Relaxed structures: Ti3AlC

A uniaxial stress strained Ti3AlC along [110]. Positive strain is tensile. The atoms and the rest of the lattice relaxed, so that the only stress is the imposed one.

Ti3AlC (Pm-3m), relaxed in optB88-vdW (VASP):
{"group": "Pm-3m", "cell": {"a": 4.174}, "sites": [["Al", "1a", 0, 0, 0], ["C", "1b", 0.5, 0.5, 0.5], ["Ti", "3c", 0, 0.5, 0.5]]}

Ti3AlC (Pm-3m), relaxed in HSEsol (our DFT code):
{"group": "Pm-3m", "cell": {"a": 4.12}, "sites": [["Al", "1a", 0, 0, 0], ["C", "1b", 0.5, 0.5, 0.5], ["Ti", "3c", 0, 0.5, 0.5]]}

Ti3AlC (Pm-3m), +0.75% uniaxial strain along [110], relaxed in r2SCAN (our DFT code):
{"group": "Cmmm", "cell": {"a": 5.878, "b": 5.937, "c": 4.163}, "sites": [["Al", "2a", 0, 0, 0], ["C", "2c", 0, 0.5, 0.5], ["Ti", "2b", 0, 0.5, 0], ["Ti", "4f", 0.25, 0.25, 0.5]]}

Ti3AlC (Pm-3m), +0.75% uniaxial strain along [110], relaxed in PBEsol (our DFT code):
{"group": "Cmmm", "cell": {"a": 5.84, "b": 5.9, "c": 4.137}, "sites": [["Al", "2a", 0, 0, 0], ["C", "2c", 0, 0.5, 0.5], ["Ti", "2b", 0, 0.5, 0], ["Ti", "4f", 0.25, 0.25, 0.5]]}

Ti3AlC (Pm-3m), +0.75% uniaxial strain along [110], relaxed in r2SCAN-L (VASP):
{"group": "Cmmm", "cell": {"a": 5.875, "b": 5.934, "c": 4.16}, "sites": [["Al", "2a", 0, 0, 0], ["C", "2c", 0, 0.5, 0.5], ["Ti", "2b", 0, 0.5, 0], ["Ti", "4f", 0.25, 0.25, 0.5]]}

Ti3AlC (Pm-3m), +0.75% uniaxial strain along [110], relaxed in SCAN (VASP):
{"group": "Cmmm", "cell": {"a": 5.874, "b": 5.933, "c": 4.16}, "sites": [["Al", "2a", 0, 0, 0], ["C", "2c", 0, 0.5, 0.5], ["Ti", "2b", 0, 0.5, 0], ["Ti", "4f", 0.25, 0.25, 0.5]]}

Ti3AlC (Pm-3m), +0.75% uniaxial strain along [110], relaxed in HSE06 (our DFT code):
{"group": "Cmmm", "cell": {"a": 5.848, "b": 5.907, "c": 4.141}, "sites": [["Al", "2a", 0, 0, 0], ["C", "2c", 0, 0.5, 0.5], ["Ti", "2b", 0, 0.5, 0], ["Ti", "4f", 0.25, 0.25, 0.5]]}

Ti3AlC (Pm-3m), +0.75% uniaxial strain along [110], relaxed in HSEsol (our DFT code):
{"group": "Cmmm", "cell": {"a": 5.811, "b": 5.87, "c": 4.116}, "sites": [["Al", "2a", 0, 0, 0], ["C", "2c", 0, 0.5, 0.5], ["Ti", "2b", 0, 0.5, 0], ["Ti", "4f", 0.25, 0.25, 0.5]]}

Ti3AlC (Pm-3m), +1.5% uniaxial strain along [110], relaxed in r2SCAN (our DFT code):
{"group": "Cmmm", "cell": {"a": 5.863, "b": 5.982, "c": 4.158}, "sites": [["Al", "2a", 0, 0, 0], ["C", "2c", 0, 0.5, 0.5], ["Ti", "2b", 0, 0.5, 0], ["Ti", "4f", 0.25, 0.25, 0.5]]}

Ti3AlC (Pm-3m), +1.5% uniaxial strain along [110], relaxed in PBEsol (our DFT code):
{"group": "Cmmm", "cell": {"a": 5.824, "b": 5.943, "c": 4.132}, "sites": [["Al", "2a", 0, 0, 0], ["C", "2c", 0, 0.5, 0.5], ["Ti", "2b", 0, 0.5, 0], ["Ti", "4f", 0.25, 0.25, 0.5]]}

Ti3AlC (Pm-3m), +1.5% uniaxial strain along [110], relaxed in r2SCAN-L (VASP):
{"group": "Cmmm", "cell": {"a": 5.86, "b": 5.978, "c": 4.156}, "sites": [["Al", "2a", 0, 0, 0], ["C", "2c", 0, 0.5, 0.5], ["Ti", "2b", 0, 0.5, 0], ["Ti", "4f", 0.25, 0.25, 0.5]]}

Ti3AlC (Pm-3m), +1.5% uniaxial strain along [110], relaxed in SCAN (VASP):
{"group": "Cmmm", "cell": {"a": 5.86, "b": 5.978, "c": 4.156}, "sites": [["Al", "2a", 0, 0, 0], ["C", "2c", 0, 0.5, 0.5], ["Ti", "2b", 0, 0.5, 0], ["Ti", "4f", 0.25, 0.25, 0.5]]}

Ti3AlC (Pm-3m), +1.5% uniaxial strain along [110], relaxed in HSE06 (our DFT code):
{"group": "Cmmm", "cell": {"a": 5.835, "b": 5.951, "c": 4.137}, "sites": [["Al", "2a", 0, 0, 0], ["C", "2c", 0, 0.5, 0.5], ["Ti", "2b", 0, 0.5, 0], ["Ti", "4f", 0.25, 0.25, 0.5]]}

Ti3AlC (Pm-3m), +1.5% uniaxial strain along [110], relaxed in HSEsol (our DFT code):
{"group": "Cmmm", "cell": {"a": 5.797, "b": 5.914, "c": 4.111}, "sites": [["Al", "2a", 0, 0, 0], ["C", "2c", 0, 0.5, 0.5], ["Ti", "2b", 0, 0.5, 0], ["Ti", "4f", 0.25, 0.25, 0.5]]}

Ti3AlC (Pm-3m), +2.25% uniaxial strain along [110], relaxed in r2SCAN (our DFT code):
{"group": "Cmmm", "cell": {"a": 5.849, "b": 6.026, "c": 4.153}, "sites": [["Al", "2a", 0, 0, 0], ["C", "2c", 0, 0.5, 0.5], ["Ti", "2b", 0, 0.5, 0], ["Ti", "4f", 0.25, 0.25, 0.5]]}

Ti3AlC (Pm-3m), +2.25% uniaxial strain along [110], relaxed in PBEsol (our DFT code):
{"group": "Cmmm", "cell": {"a": 5.809, "b": 5.987, "c": 4.128}, "sites": [["Al", "2a", 0, 0, 0], ["C", "2c", 0, 0.5, 0.5], ["Ti", "2b", 0, 0.5, 0], ["Ti", "4f", 0.25, 0.25, 0.5]]}

Ti3AlC (Pm-3m), +2.25% uniaxial strain along [110], relaxed in optB88-vdW (VASP):
{"group": "Cmmm", "cell": {"a": 5.854, "b": 6.036, "c": 4.162}, "sites": [["Al", "2a", 0, 0, 0], ["C", "2c", 0, 0.5, 0.5], ["Ti", "2b", 0, 0.5, 0], ["Ti", "4f", 0.25, 0.25, 0.5]]}

Ti3AlC (Pm-3m), +2.25% uniaxial strain along [110], relaxed in r2SCAN-L (VASP):
{"group": "Cmmm", "cell": {"a": 5.845, "b": 6.023, "c": 4.151}, "sites": [["Al", "2a", 0, 0, 0], ["C", "2c", 0, 0.5, 0.5], ["Ti", "2b", 0, 0.5, 0], ["Ti", "4f", 0.25, 0.25, 0.5]]}

Ti3AlC (Pm-3m), +2.25% uniaxial strain along [110], relaxed in SCAN (VASP):
{"group": "Cmmm", "cell": {"a": 5.847, "b": 6.022, "c": 4.151}, "sites": [["Al", "2a", 0, 0, 0], ["C", "2c", 0, 0.5, 0.5], ["Ti", "2b", 0, 0.5, 0], ["Ti", "4f", 0.25, 0.25, 0.5]]}

Ti3AlC (Pm-3m), +2.25% uniaxial strain along [110], relaxed in HSE06 (our DFT code):
{"group": "Cmmm", "cell": {"a": 5.822, "b": 5.995, "c": 4.132}, "sites": [["Al", "2a", 0, 0, 0], ["C", "2c", 0, 0.5, 0.5], ["Ti", "2b", 0, 0.5, 0], ["Ti", "4f", 0.25, 0.25, 0.5]]}

Ti3AlC (Pm-3m), +2.25% uniaxial strain along [110], relaxed in HSEsol (our DFT code):
{"group": "Cmmm", "cell": {"a": 5.784, "b": 5.957, "c": 4.107}, "sites": [["Al", "2a", 0, 0, 0], ["C", "2c", 0, 0.5, 0.5], ["Ti", "2b", 0, 0.5, 0], ["Ti", "4f", 0.25, 0.25, 0.5]]}

Ti3AlC (Pm-3m), +2.25% uniaxial strain along [110], other dimensions held, relaxed in r2SCAN (our DFT code):
{"group": "Cmmm", "cell": {"a": 5.893, "b": 6.026, "c": 4.167}, "sites": [["Al", "2a", 0, 0, 0], ["C", "2c", 0, 0.5, 0.5], ["Ti", "2b", 0, 0.5, 0], ["Ti", "4f", 0.25, 0.25, 0.5]]}

Ti3AlC (Pm-3m), +2.25% uniaxial strain along [110], other dimensions held, relaxed in PBEsol (our DFT code):
{"group": "Cmmm", "cell": {"a": 5.856, "b": 5.987, "c": 4.141}, "sites": [["Al", "2a", 0, 0, 0], ["C", "2c", 0, 0.5, 0.5], ["Ti", "2b", 0, 0.5, 0], ["Ti", "4f", 0.25, 0.25, 0.5]]}

Ti3AlC (Pm-3m), +2.25% uniaxial strain along [110], other dimensions held, relaxed in r2SCAN-L (VASP):
{"group": "Cmmm", "cell": {"a": 5.89, "b": 6.023, "c": 4.165}, "sites": [["Al", "2a", 0, 0, 0], ["C", "2c", 0, 0.5, 0.5], ["Ti", "2b", 0, 0.5, 0], ["Ti", "4f", 0.25, 0.25, 0.5]]}

Ti3AlC (Pm-3m), +2.25% uniaxial strain along [110], other dimensions held, relaxed in SCAN (VASP):
{"group": "Cmmm", "cell": {"a": 5.889, "b": 6.022, "c": 4.164}, "sites": [["Al", "2a", 0, 0, 0], ["C", "2c", 0, 0.5, 0.5], ["Ti", "2b", 0, 0.5, 0], ["Ti", "4f", 0.25, 0.25, 0.5]]}

Ti3AlC (Pm-3m), +2.25% uniaxial strain along [110], other dimensions held, relaxed in HSE06 (our DFT code):
{"group": "Cmmm", "cell": {"a": 5.863, "b": 5.995, "c": 4.146}, "sites": [["Al", "2a", 0, 0, 0], ["C", "2c", 0, 0.5, 0.5], ["Ti", "2b", 0, 0.5, 0], ["Ti", "4f", 0.25, 0.25, 0.5]]}

Ti3AlC (Pm-3m), +2.25% uniaxial strain along [110], other dimensions held, relaxed in HSEsol (our DFT code):
{"group": "Cmmm", "cell": {"a": 5.826, "b": 5.957, "c": 4.12}, "sites": [["Al", "2a", 0, 0, 0], ["C", "2c", 0, 0.5, 0.5], ["Ti", "2b", 0, 0.5, 0], ["Ti", "4f", 0.25, 0.25, 0.5]]}
